Relaxed structures: B3Si

In B3Si, one Si atom in 16 (site 1 of 2) was replaced by Mn or Au. All runs used one cell of 64 atoms, in which the atoms and the lattice relaxed.

Mn substituting for Si (site 1 of 2) in B3Si (Imma), 1 in 16, spin-polarized, relaxed in r2SCAN:
64
Lattice="-4.188 6.2956 3.1016 4.188 6.2956 3.1016 -4.188 6.2949 -9.3035" pbc="T T T"
B -4.188 7.155 -7.538
B -5.121 7.705 -6.188
B -3.255 7.705 -6.188
B -5.112 11.183 -6.19
B -3.264 11.183 -6.19
Si -6.118 9.447 -5.818
Si -2.258 9.447 -5.818
B -2.72 6.267 -5.233
B -5.651 12.615 -5.243
B -2.725 12.615 -5.243
B -4.188 7.162 -4.785
B -4.188 11.724 -4.784
B -4.188 13.531 -4.818
B 0 11.692 -4.521
B -1.463 6.272 -4.059
B -6.903 12.595 -4.061
B -1.473 12.595 -4.061
Si -1.942 9.436 -3.503
B -0.923 4.883 -3.069
B -0.926 7.713 -3.122
Si -4.188 8.249 -3.09
Si -4.188 10.649 -3.085
B -0.934 11.16 -3.113
B 0.934 11.16 -3.113
Si -4.188 14.528 -3.116
Si -4.188 16.924 -3.132
Si -1.924 3.153 -2.666
B -1.461 6.325 -2.137
B -1.468 12.563 -2.131
B 0 5.443 -1.667
B 0 7.246 -1.713
B 0 11.654 -1.718
B -4.188 7.245 -1.392
B -4.188 11.651 -1.379
B -4.188 13.456 -1.418
B -2.721 6.326 -0.975
B -2.725 12.567 -0.958
Si -2.246 15.732 -0.401
Mn 0 1.896 0.005
Si 0 4.339 0.019
B -5.12 7.717 0.015
B -3.256 7.717 0.015
Si 0 8.26 -0.009
Si 0 10.65 -0.012
B -3.265 11.179 0.033
B -3.262 14.009 -0.02
Si -2.264 9.448 0.435
B -2.717 6.266 0.948
B 2.717 6.266 0.948
B -2.727 12.621 0.964
B -4.188 7.091 1.351
B 0 5.378 1.708
B 0 7.185 1.69
B 0 11.75 1.669
B -1.463 6.286 2.138
B 1.463 6.286 2.138
B -1.467 12.622 2.127
Si -1.956 9.49 2.757
Si 1.956 9.49 2.757
B -0.939 7.733 3.089
B 0.939 7.733 3.089
B -0.916 11.174 3.055
B 0.916 11.174 3.055
B 0 11.635 4.466

Mn substituting for Si (site 1 of 2) in B3Si (Imma), 1 in 16, spin-polarized, relaxed in PBEsol:
64
Lattice="-4.1635 6.2801 3.0978 4.1635 6.2801 3.0978 -4.1635 6.2752 -9.2835" pbc="T T T"
B -4.163 7.152 -7.548
B -5.092 7.686 -6.185
B -3.235 7.686 -6.185
B -5.084 11.149 -6.177
B -3.243 11.149 -6.177
Si -6.088 9.419 -5.809
Si -2.239 9.419 -5.809
B -2.7 6.253 -5.231
B -5.622 12.574 -5.235
B -2.705 12.574 -5.235
B -4.163 7.147 -4.785
B -4.163 11.687 -4.775
B -4.163 13.485 -4.805
B 0 11.666 -4.509
B -1.46 6.256 -4.045
B -6.861 12.563 -4.049
B -1.466 12.563 -4.049
Si -1.933 9.412 -3.492
B -0.921 4.869 -3.061
B -0.923 7.693 -3.111
Si -4.163 8.22 -3.086
Si -4.163 10.622 -3.075
B -0.929 11.134 -3.105
B 0.929 11.134 -3.105
Si -4.163 14.484 -3.103
Si -4.163 16.885 -3.117
Si -1.915 3.141 -2.659
B -1.457 6.305 -2.135
B -1.464 12.533 -2.133
B 0 5.425 -1.663
B 0 7.221 -1.707
B 0 11.629 -1.714
B -4.163 7.219 -1.386
B -4.163 11.623 -1.37
B -4.163 13.42 -1.406
B -2.701 6.305 -0.962
B -2.703 12.536 -0.947
Si -2.231 15.692 -0.394
Mn 0 1.901 -0.003
Si 0 4.319 0.021
B -5.091 7.695 0.016
B -3.236 7.695 0.016
Si 0 8.235 -0.004
Si 0 10.628 -0.006
B -3.242 11.149 0.037
B -3.24 13.973 -0.013
Si -2.248 9.421 0.439
B -2.699 6.255 0.947
B 2.699 6.255 0.947
B -2.706 12.585 0.963
B -4.163 7.097 1.368
B 0 5.365 1.707
B 0 7.165 1.692
B 0 11.714 1.678
B -1.459 6.269 2.141
B 1.459 6.269 2.141
B -1.462 12.585 2.135
Si -1.955 9.453 2.769
Si 1.955 9.453 2.769
B -0.933 7.708 3.088
B 0.933 7.708 3.088
B -0.915 11.144 3.062
B 0.915 11.144 3.062
B 0 11.616 4.467

Mn substituting for Si (site 1 of 2) in B3Si (Imma), 1 in 16, spin-polarized, relaxed in r2SCAN+rVV10:
64
Lattice="-4.182 6.2912 3.0983 4.182 6.2912 3.0983 -4.182 6.2903 -9.2932" pbc="T T T"
B -4.182 7.15 -7.532
B -5.115 7.701 -6.184
B -3.249 7.701 -6.184
B -5.106 11.174 -6.185
B -3.258 11.174 -6.185
Si -6.112 9.44 -5.814
Si -2.252 9.44 -5.814
B -2.715 6.263 -5.228
B -5.644 12.605 -5.237
B -2.72 12.605 -5.237
B -4.182 7.159 -4.78
B -4.182 11.714 -4.779
B -4.182 13.52 -4.812
B 0 11.682 -4.517
B -1.462 6.268 -4.054
B -6.892 12.586 -4.056
B -1.472 12.586 -4.056
Si -1.942 9.429 -3.497
B -0.924 4.879 -3.067
B -0.926 7.709 -3.117
Si -4.182 8.244 -3.086
Si -4.182 10.642 -3.081
B -0.934 11.151 -3.108
B 0.934 11.151 -3.108
Si -4.182 14.518 -3.112
Si -4.182 16.912 -3.129
Si -1.924 3.15 -2.665
B -1.46 6.32 -2.135
B -1.467 12.554 -2.13
B 0 5.438 -1.664
B 0 7.24 -1.71
B 0 11.646 -1.715
B -4.182 7.24 -1.392
B -4.182 11.643 -1.378
B -4.182 13.448 -1.417
B -2.716 6.321 -0.973
B -2.719 12.559 -0.956
Si -2.24 15.721 -0.399
Mn 0 1.896 0.006
Si 0 4.334 0.02
B -5.114 7.713 0.015
B -3.25 7.713 0.015
Si 0 8.254 -0.009
Si 0 10.643 -0.012
B -3.258 11.17 0.032
B -3.256 14 -0.019
Si -2.258 9.442 0.433
B -2.712 6.263 0.947
B 2.712 6.263 0.947
B -2.722 12.611 0.963
B -4.182 7.089 1.351
B 0 5.374 1.705
B 0 7.181 1.688
B 0 11.741 1.667
B -1.463 6.282 2.136
B 1.463 6.282 2.136
B -1.466 12.612 2.125
Si -1.956 9.482 2.757
Si 1.956 9.482 2.757
B -0.939 7.729 3.087
B 0.939 7.729 3.087
B -0.916 11.165 3.053
B 0.916 11.165 3.053
B 0 11.628 4.463

Mn substituting for Si (site 1 of 2) in B3Si (Imma), 1 in 16, spin-polarized, relaxed in HSE06:
64
Lattice="-4.1755 6.2859 3.0978 4.1755 6.2859 3.0978 -4.1755 6.2893 -9.3004" pbc="T T T"
B -4.175 7.13 -7.514
B -5.106 7.691 -6.179
B -3.245 7.691 -6.179
B -5.096 11.173 -6.192
B -3.255 11.173 -6.192
Si -6.086 9.436 -5.814
Si -2.265 9.436 -5.814
B -2.71 6.257 -5.231
B -5.636 12.6 -5.247
B -2.715 12.6 -5.247
B -4.175 7.148 -4.781
B -4.175 11.713 -4.79
B -4.175 13.513 -4.822
B 0 11.671 -4.516
B -1.46 6.264 -4.056
B -6.879 12.573 -4.054
B -1.472 12.573 -4.054
Si -1.925 9.422 -3.509
B -0.92 4.879 -3.07
B -0.923 7.702 -3.125
Si -4.175 8.238 -3.09
Si -4.175 10.638 -3.089
B -0.931 11.143 -3.111
B 0.931 11.143 -3.111
Si -4.175 14.506 -3.118
Si -4.175 16.902 -3.138
Si -1.907 3.151 -2.662
B -1.457 6.318 -2.144
B -1.465 12.543 -2.133
B 0 5.44 -1.672
B 0 7.235 -1.717
B 0 11.636 -1.719
B -4.175 7.237 -1.394
B -4.175 11.637 -1.381
B -4.175 13.436 -1.42
B -2.711 6.32 -0.977
B -2.716 12.55 -0.958
Si -2.25 15.708 -0.411
Mn 0 1.88 0.012
Si 0 4.344 0.015
B -5.106 7.707 0.009
B -3.245 7.707 0.009
Si 0 8.246 -0.011
Si 0 10.636 -0.014
B -3.256 11.165 0.028
B -3.253 13.988 -0.027
Si -2.268 9.437 0.436
B -2.706 6.257 0.939
B 2.706 6.257 0.939
B -2.718 12.604 0.954
B -4.175 7.071 1.329
B 0 5.377 1.705
B 0 7.176 1.691
B 0 11.738 1.663
B -1.461 6.28 2.138
B 1.461 6.28 2.138
B -1.464 12.606 2.121
Si -1.938 9.485 2.747
Si 1.938 9.485 2.747
B -0.911 11.164 3.044
B 0.911 11.164 3.044
B -0.936 7.726 3.086
B 0.936 7.726 3.086
B 0 11.618 4.455

Mn substituting for Si (site 1 of 2) in B3Si (Imma), 1 in 16, spin-polarized, relaxed in HISS:
64
Lattice="-4.1654 6.2652 3.087 4.1654 6.2652 3.087 -4.1654 6.2702 -9.2712" pbc="T T T"
B -4.165 7.098 -7.473
B -5.093 7.665 -6.153
B -3.238 7.665 -6.153
B -5.082 11.141 -6.173
B -3.249 11.141 -6.173
Si -6.063 9.408 -5.794
Si -2.268 9.408 -5.794
B -2.705 6.236 -5.213
B -5.621 12.563 -5.231
B -2.71 12.563 -5.231
B -4.165 7.124 -4.762
B -4.165 11.678 -4.775
B -4.165 13.472 -4.808
B 0 11.631 -4.502
B -1.454 6.244 -4.043
B -6.863 12.531 -4.038
B -1.468 12.531 -4.038
Si -1.914 9.391 -3.499
B -0.915 4.864 -3.061
B -0.919 7.677 -3.117
Si -4.165 8.214 -3.079
Si -4.165 10.603 -3.079
B -0.927 11.106 -3.101
B 0.927 11.106 -3.101
Si -4.165 14.462 -3.111
Si -4.165 16.845 -3.132
Si -1.895 3.141 -2.654
B -1.452 6.298 -2.139
B -1.46 12.501 -2.126
B 0 5.425 -1.667
B 0 7.212 -1.714
B 0 11.597 -1.714
B -4.165 7.213 -1.391
B -4.165 11.601 -1.379
B -4.165 13.392 -1.419
B -2.706 6.3 -0.977
B -2.711 12.509 -0.956
Si -2.251 15.657 -0.412
Mn 0 1.873 0.017
Si 0 4.336 0.016
B -5.093 7.682 0.006
B -3.238 7.682 0.006
Si 0 8.221 -0.014
Si 0 10.599 -0.017
B -3.25 11.129 0.026
B -3.246 13.942 -0.03
Si -2.27 9.407 0.433
B -2.699 6.235 0.931
B 2.699 6.235 0.931
B -2.713 12.563 0.948
B -4.165 7.039 1.311
B 0 5.363 1.699
B 0 7.155 1.685
B 0 11.701 1.653
B -1.457 6.262 2.13
B 1.457 6.262 2.13
B -1.459 12.566 2.11
Si -1.929 9.46 2.731
Si 1.929 9.46 2.731
B -0.907 11.128 3.028
B 0.907 11.128 3.028
B -0.934 7.704 3.075
B 0.934 7.704 3.075
B 0 11.577 4.435

Au substituting for Si (site 1 of 2) in B3Si (Imma), 1 in 16, relaxed in r2SCAN:
64
Lattice="-4.1982 6.3352 3.0783 4.1982 6.3352 3.0783 -4.1982 6.3453 -9.2546" pbc="T T T"
B -4.198 7.118 -7.612
B -3.277 7.728 -6.219
B -5.121 11.259 -6.181
B -3.276 11.259 -6.181
Si -6.112 9.491 -5.839
Si -2.285 9.491 -5.839
B -2.73 6.301 -5.232
B -5.663 12.676 -5.224
B -2.733 12.676 -5.224
B -4.198 7.201 -4.792
B -4.198 11.787 -4.77
B -4.198 13.586 -4.783
B 0 11.717 -4.509
B -1.468 6.319 -4.058
B -6.926 12.635 -4.068
B -1.47 12.635 -4.068
Si -1.957 9.491 -3.514
B -0.927 4.937 -3.051
B -0.932 7.774 -3.13
Si -4.198 8.294 -3.08
Si -4.198 10.703 -3.079
B -0.937 11.212 -3.106
B 0.937 11.212 -3.106
B -0.921 14.064 -3.141
Si -4.198 14.613 -3.115
Si -4.198 16.999 -3.134
Si -1.917 3.185 -2.649
B -1.468 12.636 -2.154
B -1.471 6.397 -2.131
B 0 5.546 -1.675
B 0 7.326 -1.722
B 0 11.726 -1.721
B -4.198 7.301 -1.359
B -4.198 11.731 -1.386
B -4.198 13.54 -1.433
B -2.733 6.383 -0.951
B -2.731 12.654 -0.979
Si -2.242 15.826 -0.436
B -3.266 14.109 -0.052
Au 0 2.158 0.048
Si 0 4.54 0
Si 0 8.338 -0.013
Si 0 10.736 -0.012
B -3.272 11.272 0.028
B -5.119 7.767 0.065
B -3.278 7.767 0.065
Si -2.281 9.52 0.43
B -2.727 12.732 0.948
B -2.732 6.313 0.977
B 2.732 6.313 0.977
B -4.198 7.111 1.459
B 0 5.465 1.695
B 0 7.244 1.683
B 0 11.835 1.667
B -1.468 6.337 2.14
B 1.468 6.337 2.14
B -1.465 12.718 2.127
Si -1.883 9.519 2.735
Si 1.883 9.519 2.735
B -0.922 7.771 3.091
B 0.922 7.771 3.091
B -0.937 11.255 3.055
B 0.937 11.255 3.055
B 0 11.708 4.454

Au substituting for Si (site 1 of 2) in B3Si (Imma), 1 in 16, relaxed in PBEsol:
64
Lattice="-4.1739 6.3266 3.0743 4.1739 6.3266 3.0743 -4.1739 6.335 -9.239" pbc="T T T"
B -4.174 7.106 -7.609
B -3.256 7.713 -6.215
B -5.094 11.24 -6.174
B -3.253 11.24 -6.174
Si -6.078 9.474 -5.839
Si -2.27 9.474 -5.839
B -2.71 6.292 -5.231
B -5.634 12.652 -5.219
B -2.714 12.652 -5.219
B -4.174 7.191 -4.79
B -4.174 11.764 -4.765
B -4.174 13.556 -4.773
B 0 11.697 -4.497
B -6.883 12.612 -4.057
B -1.464 12.612 -4.057
B -1.464 6.311 -4.046
Si -1.948 9.477 -3.51
B -0.929 7.763 -3.124
Si -4.174 8.275 -3.077
Si -4.174 10.688 -3.074
B -0.934 11.194 -3.097
B 0.934 11.194 -3.097
B -0.917 14.04 -3.141
Si -4.174 14.587 -3.107
Si -4.174 16.977 -3.126
B -0.925 4.931 -3.045
Si -1.907 3.181 -2.641
B -1.464 12.619 -2.156
B -1.468 6.388 -2.131
B 0 5.54 -1.678
B 0 7.313 -1.719
B 0 11.713 -1.718
B -4.174 7.288 -1.353
B -4.174 11.718 -1.381
B -4.174 13.52 -1.425
B -2.71 12.638 -0.971
B -2.712 6.375 -0.941
Si -2.226 15.804 -0.436
Au 0 2.158 0.045
Si 0 4.538 -0.002
B -3.241 4.917 -0.019
Si 0 8.325 -0.009
Si 0 10.726 -0.005
B -3.249 11.257 0.029
B -3.245 14.089 -0.05
B -5.091 7.757 0.067
B -3.257 7.757 0.067
Si -2.267 9.508 0.433
B -2.706 12.715 0.943
B -2.713 6.308 0.973
B 2.713 6.308 0.973
B -4.174 7.11 1.463
B 0 5.462 1.694
B 0 7.235 1.686
B 0 11.82 1.673
B -1.464 6.33 2.142
B 1.464 6.33 2.142
B -1.462 12.702 2.133
Si -1.872 9.503 2.745
Si 1.872 9.503 2.745
B -0.918 7.756 3.091
B 0.918 7.756 3.091
B -0.933 11.244 3.056
B 0 11.7 4.451

Au substituting for Si (site 1 of 2) in B3Si (Imma), 1 in 16, relaxed in r2SCAN+rVV10:
64
Lattice="-4.1918 6.3304 3.0746 4.1918 6.3304 3.0746 -4.1918 6.3409 -9.2443" pbc="T T T"
B -4.192 7.111 -7.607
B -3.271 7.723 -6.215
B -5.115 11.249 -6.176
B -3.269 11.249 -6.176
Si -6.104 9.484 -5.837
Si -2.28 9.484 -5.837
B -2.724 6.297 -5.227
B -5.656 12.666 -5.219
B -2.728 12.666 -5.219
B -4.192 7.197 -4.787
B -4.192 11.776 -4.765
B -4.192 13.574 -4.776
B 0 11.706 -4.505
B -1.467 6.315 -4.053
B -6.915 12.624 -4.064
B -1.469 12.624 -4.064
Si -1.956 9.484 -3.51
B -0.932 7.769 -3.126
Si -4.192 8.288 -3.077
Si -4.192 10.694 -3.075
B -0.937 11.202 -3.101
B 0.937 11.202 -3.101
B -0.921 14.054 -3.141
Si -4.192 14.602 -3.112
Si -4.192 16.986 -3.131
B -0.927 4.932 -3.048
Si -1.917 3.182 -2.647
B -1.468 12.627 -2.153
B -1.47 6.392 -2.129
B 0 5.541 -1.674
B 0 7.321 -1.719
B 0 11.717 -1.719
B -4.192 7.296 -1.358
B -4.192 11.723 -1.386
B -4.192 13.532 -1.432
B -2.725 12.645 -0.978
B -2.728 6.379 -0.949
Si -2.236 15.814 -0.435
B -3.259 14.1 -0.051
Si 0 4.537 0
B -3.254 4.916 -0.022
Si 0 8.333 -0.014
Si 0 10.728 -0.012
B -3.265 11.262 0.026
Au 0 2.158 0.05
B -5.112 7.763 0.065
B -3.272 7.763 0.065
Si -2.275 9.513 0.427
B -2.721 12.723 0.946
B -2.727 6.31 0.976
B 2.727 6.31 0.976
B -4.192 7.109 1.46
B 0 5.462 1.692
B 0 7.24 1.681
B 0 11.825 1.665
B -1.467 6.333 2.138
B 1.467 6.333 2.138
B -1.464 12.709 2.125
Si -1.882 9.511 2.736
Si 1.882 9.511 2.736
B -0.922 7.766 3.089
B 0.922 7.766 3.089
B -0.937 11.247 3.053
B 0 11.701 4.451

Au substituting for Si (site 1 of 2) in B3Si (Imma), 1 in 16, relaxed in HSE06:
64
Lattice="-4.1848 6.3255 3.0724 4.1848 6.3255 3.0724 -4.1848 6.3346 -9.2349" pbc="T T T"
B -4.185 7.097 -7.612
B -3.269 7.712 -6.215
B -5.104 11.242 -6.17
B -3.265 11.242 -6.17
Si -6.078 9.474 -5.829
Si -2.292 9.474 -5.829
B -2.72 6.291 -5.227
B -5.646 12.652 -5.213
B -2.724 12.652 -5.213
B -4.185 7.189 -4.788
B -4.185 11.766 -4.762
B -4.185 13.558 -4.77
B 0 11.693 -4.497
B -6.904 12.609 -4.058
B -1.466 12.609 -4.058
B -1.465 6.31 -4.048
Si -1.938 9.475 -3.514
B -0.929 7.76 -3.126
Si -4.185 8.278 -3.074
Si -4.185 10.685 -3.072
B -0.933 11.192 -3.098
B 0.933 11.192 -3.098
B -0.916 14.037 -3.142
Si -4.185 14.587 -3.107
Si -4.185 16.969 -3.124
B -0.923 4.932 -3.044
Si -1.896 3.18 -2.639
B -1.465 12.616 -2.155
B -1.469 6.389 -2.129
B 0 5.544 -1.676
B 0 7.315 -1.721
B 0 11.71 -1.718
B -4.185 7.287 -1.35
B -4.185 11.716 -1.382
B -4.185 13.517 -1.428
B -2.72 12.635 -0.975
B -2.722 6.373 -0.943
Si -2.246 15.8 -0.442
B -3.256 14.086 -0.054
Au 0 2.168 0.05
Si 0 4.552 0
B -3.249 4.918 -0.018
Si 0 8.324 -0.013
Si 0 10.718 -0.01
B -3.262 11.257 0.029
B -5.1 7.751 0.073
B -3.27 7.751 0.073
Si -2.288 9.506 0.433
B -2.716 12.714 0.943
B -2.721 6.303 0.977
B 2.721 6.303 0.977
B -4.185 7.099 1.472
B 0 5.467 1.694
B 0 7.236 1.685
B 0 11.814 1.671
B -1.464 6.329 2.14
B 1.464 6.329 2.14
B -1.463 12.699 2.13
Si -1.861 9.503 2.728
Si 1.861 9.503 2.728
B -0.919 7.758 3.089
B 0.919 7.758 3.089
B -0.936 11.243 3.055
B 0 11.692 4.451
